Relaxed structures: AlGaZnO4

In AlGaZnO4, a fraction x of the Zn atoms was replaced by Mg. Every composition used one cell of 14 atoms with 2 of these sites, and the atoms and the lattice relaxed.

Al2Ga2MgZnO8 (Imm2), relaxed in r2SCAN+rVV10:
{"group": "Imm2", "cell": {"a": 5.75, "b": 5.826, "c": 8.207}, "sites": [["Al", "4c", 0.2486, 0.5, 0.7493], ["Ga", "4d", 0, 0.2509, 0.5005], ["Mg", "2a", 0, 0, 0.874], ["O", "4c", 0.23, 0, 0.4824], ["O", "4c", 0.2307, 0.5, 0.5172], ["O", "4d", 0, 0.2195, 0.2585], ["O", "4d", 0, 0.2798, 0.7418], ["Zn", "2b", 0, 0.5, 0.1264]]}

AlGaMgO4 (Imma), relaxed in r2SCAN+rVV10:
{"group": "Imma", "cell": {"a": 5.755, "b": 5.83, "c": 8.214}, "sites": [["Al", "4c", 0.25, 0.25, 0.25], ["Ga", "4b", 0, 0, 0.5], ["Mg", "4e", 0, 0.25, 0.8744], ["O", "8h", 0, 0.0296, 0.2581], ["O", "8i", 0.2307, 0.25, 0.4828]]}
